Relaxed structures: BN

In BN, one B atom in 27 was replaced by Co, Ni or Cu. All runs used one cell of 54 atoms, in which the atoms and the lattice relaxed.

BN (F-43m), relaxed in r2SCAN0:
{"group": "F-43m", "cell": {"a": 3.59}, "sites": [["B", "4a", 0, 0, 0], ["N", "4d", 0.25, 0.25, 0.75]]}

Co substituting for B in BN (F-43m), 1 in 27, spin-polarized, relaxed in r2SCAN:
{"group": "F-43m", "cell": {"a": 10.926}, "sites": [["B", "16e", 0.1666, 0.1666, 0.3334], ["B", "16e", 0.1666, 0.1666, 0.6666], ["B", "24f", 0, 0, 0.3333], ["B", "48h", 0.0013, 0.1683, 0.1683], ["Co", "4a", 0, 0, 0], ["N", "4d", 0.25, 0.25, 0.75], ["N", "16e", 0.0833, 0.0833, 0.4167], ["N", "16e", 0.094, 0.094, 0.094], ["N", "24g", 0.0832, 0.25, 0.25], ["N", "48h", 0.0831, 0.0831, 0.7499]]}

Co substituting for B in BN (F-43m), 1 in 27, spin-polarized, relaxed in PBEsol:
{"group": "F-43m", "cell": {"a": 10.909}, "sites": [["B", "16e", 0.1666, 0.1666, 0.6666], ["B", "16e", 0.1666, 0.1666, 0.3334], ["B", "24f", 0, 0, 0.3333], ["B", "48h", 0.0009, 0.1682, 0.1682], ["Co", "4a", 0, 0, 0], ["N", "4d", 0.25, 0.25, 0.75], ["N", "16e", 0.0833, 0.0833, 0.4167], ["N", "16e", 0.0938, 0.0938, 0.0938], ["N", "24g", 0.0833, 0.25, 0.25], ["N", "48h", 0.0831, 0.0831, 0.7499]]}

Co substituting for B in BN (F-43m), 1 in 27, spin-polarized, relaxed in r2SCAN+rVV10:
{"group": "F-43m", "cell": {"a": 10.917}, "sites": [["B", "16e", 0.1666, 0.1666, 0.3334], ["B", "16e", 0.1666, 0.1666, 0.6666], ["B", "24f", 0, 0, 0.3333], ["B", "48h", 0.0012, 0.1683, 0.1683], ["Co", "4a", 0, 0, 0], ["N", "4d", 0.25, 0.25, 0.75], ["N", "16e", 0.0833, 0.0833, 0.4167], ["N", "16e", 0.094, 0.094, 0.094], ["N", "24g", 0.0832, 0.25, 0.25], ["N", "48h", 0.0831, 0.0831, 0.7499]]}

Ni substituting for B in BN (F-43m), 1 in 27, spin-polarized, relaxed in r2SCAN:
{"group": "F-43m", "cell": {"a": 10.928}, "sites": [["B", "16e", 0.1666, 0.1666, 0.3334], ["B", "16e", 0.1666, 0.1666, 0.6666], ["B", "24f", 0, 0, 0.3333], ["B", "48h", 0.0013, 0.1684, 0.1684], ["N", "4d", 0.25, 0.25, 0.75], ["N", "16e", 0.0833, 0.0833, 0.4167], ["N", "16e", 0.0941, 0.0941, 0.0941], ["N", "24g", 0.0832, 0.25, 0.25], ["N", "48h", 0.0831, 0.0831, 0.7499], ["Ni", "4a", 0, 0, 0]]}

Ni substituting for B in BN (F-43m), 1 in 27, spin-polarized, relaxed in PBEsol:
{"group": "F-43m", "cell": {"a": 10.912}, "sites": [["B", "16e", 0.1666, 0.1666, 0.6666], ["B", "16e", 0.1666, 0.1666, 0.3334], ["B", "24f", 0, 0, "1/3"], ["B", "48h", 0.001, 0.1682, 0.1682], ["N", "4d", 0.25, 0.25, 0.75], ["N", "16e", 0.0833, 0.0833, 0.4167], ["N", "16e", 0.0942, 0.0942, 0.0942], ["N", "24g", 0.0832, 0.25, 0.25], ["N", "48h", 0.0832, 0.0832, 0.7499], ["Ni", "4a", 0, 0, 0]]}

Ni substituting for B in BN (F-43m), 1 in 27, spin-polarized, relaxed in r2SCAN+rVV10:
{"group": "F-43m", "cell": {"a": 10.919}, "sites": [["B", "16e", 0.1666, 0.1666, 0.3334], ["B", "16e", 0.1666, 0.1666, 0.6666], ["B", "24f", 0, 0, 0.3333], ["B", "48h", 0.0013, 0.1683, 0.1683], ["N", "4d", 0.25, 0.25, 0.75], ["N", "16e", 0.0833, 0.0833, 0.4167], ["N", "16e", 0.0941, 0.0941, 0.0941], ["N", "24g", 0.0832, 0.25, 0.25], ["N", "48h", 0.0831, 0.0831, 0.75], ["Ni", "4a", 0, 0, 0]]}

Ni substituting for B in BN (F-43m), 1 in 27, spin-polarized, relaxed in r2SCAN0:
{"group": "F-43m", "cell": {"a": 10.87}, "sites": [["B", "16e", 0.1666, 0.1666, 0.3334], ["B", "16e", 0.1666, 0.1666, 0.6666], ["B", "24f", 0, 0, 0.3333], ["B", "48h", 0.0014, 0.1685, 0.1685], ["N", "4d", 0.25, 0.25, 0.75], ["N", "16e", 0.0833, 0.0833, 0.4167], ["N", "16e", 0.0939, 0.0939, 0.0939], ["N", "24g", 0.0831, 0.25, 0.25], ["N", "48h", 0.0831, 0.0831, 0.75], ["Ni", "4a", 0, 0, 0]]}

Cu substituting for B in BN (F-43m), 1 in 27, spin-polarized, relaxed in r2SCAN:
{"group": "F-43m", "cell": {"a": 10.93}, "sites": [["B", "16e", 0.1666, 0.1666, 0.3334], ["B", "16e", 0.1666, 0.1666, 0.6666], ["B", "24f", 0, 0, 0.3333], ["B", "48h", 0.0012, 0.1681, 0.1681], ["Cu", "4a", 0, 0, 0], ["N", "4d", 0.25, 0.25, 0.75], ["N", "16e", 0.0833, 0.0833, 0.4167], ["N", "16e", 0.0951, 0.0951, 0.0951], ["N", "24g", 0.0833, 0.25, 0.25], ["N", "48h", 0.0831, 0.0831, 0.75]]}

Cu substituting for B in BN (F-43m), 1 in 27, spin-polarized, relaxed in PBEsol:
{"group": "F-43m", "cell": {"a": 10.915}, "sites": [["B", "16e", 0.1666, 0.1666, 0.6666], ["B", "16e", 0.1666, 0.1666, 0.3334], ["B", "24f", 0, 0, 0.3333], ["B", "48h", 0.001, 0.168, 0.168], ["Cu", "4a", 0, 0, 0], ["N", "4d", 0.25, 0.25, 0.75], ["N", "16e", 0.0833, 0.0833, 0.4167], ["N", "16e", 0.0952, 0.0952, 0.0952], ["N", "24g", 0.0833, 0.25, 0.25], ["N", "48h", 0.0831, 0.0831, 0.7499]]}

Cu substituting for B in BN (F-43m), 1 in 27, spin-polarized, relaxed in r2SCAN+rVV10:
{"group": "F-43m", "cell": {"a": 10.92}, "sites": [["B", "16e", 0.1666, 0.1666, 0.3334], ["B", "16e", 0.1666, 0.1666, 0.6666], ["B", "24f", 0, 0, 0.3333], ["B", "48h", 0.0012, 0.1681, 0.1681], ["Cu", "4a", 0, 0, 0], ["N", "4d", 0.25, 0.25, 0.75], ["N", "16e", 0.0833, 0.0833, 0.4167], ["N", "16e", 0.0951, 0.0951, 0.0951], ["N", "24g", 0.0833, 0.25, 0.25], ["N", "48h", 0.0831, 0.0831, 0.75]]}
